Tl2Cu2HfSe4 (C2/m)

The starting structure is a calculated one from the Alexandria database (agm004559259).

Method
VASP relaxed the cell in r2SCAN, with PBE PAW potentials (Cu, Se, Hf_pv, Tl_d), a 500 eV cutoff, Gaussian smearing of 0.1 eV. That geometry also served for the hybrid HSE06 (VASP). A copy was also relaxed with PBEsol (VASP) and the machine-learned potential SevenNet-0.

Computing times, on virtual CPUs of a shared Intel Xeon server
Method | k-points | One run
r2SCAN (VASP) | 8×8×4 | not given
r2SCAN (GPAW) | 8×8×4 | 12 min on 8 CPUs
PBEsol (VASP) | 8×8×4 | not given
mBEEF (VASP) | 8×8×4 | not given
PBEsol0 (VASP) | 4×4×2 | not given
HSE06 (VASP) | 8×8×4 | not given
SevenNet-0 | n/a | under 1 s on 1 CPU
One run is the wall time to compute the 9-atom cell from scratch, at fixed geometry with those k-points, plus any analysis of its bands, orbitals and charges, which differs between methods. HSE06 (VASP) takes its exact exchange from every second k-point along each axis.

Spin-orbit coupling is left out of the properties listed below, though the crystal holds Tl.

Properties
Property | Method and value
Band gap (eV) | r2SCAN gives 0.42, HSE06 gives 0.99, PBEsol gives 0.10
Formation energy (eV/atom) | r2SCAN gives −0.778, PBEsol gives −0.641, SevenNet-0 gives −0.665
Volume per atom (Å³) | r2SCAN gives 23.48, PBEsol gives 22.37, SevenNet-0 gives 23.96
Bulk modulus (GPa) | SevenNet-0 gives 20
Harmonic-mean electron mass (m_e) | r2SCAN gives 0.374

In r2SCAN the gap is direct; the valence edge is mainly Cu d and Se p; the conduction edge is mainly Hf d. The hybrid PBEsol0 in the program VASP disagrees on the band gap, giving 1.58 eV.

Stability
At 0 K, SevenNet-0 finds no imaginary vibration in a supercell of 18 atoms.

Structure
Monoclinic, C2/m (No. 12), with a = 14.379 Å, b = 3.904 Å, c = 7.963 Å, β = 109.0°
Cu 4i (0.3151, 0, 0.013)
Se 4i (0.1944, 0, 0.182), 4i (0.4821, 0, 0.221)
Hf 2a (0, 0, 0)
Tl 4i (0.1394, 0, 0.575)

Hf has 6 Se at 2.70 Å.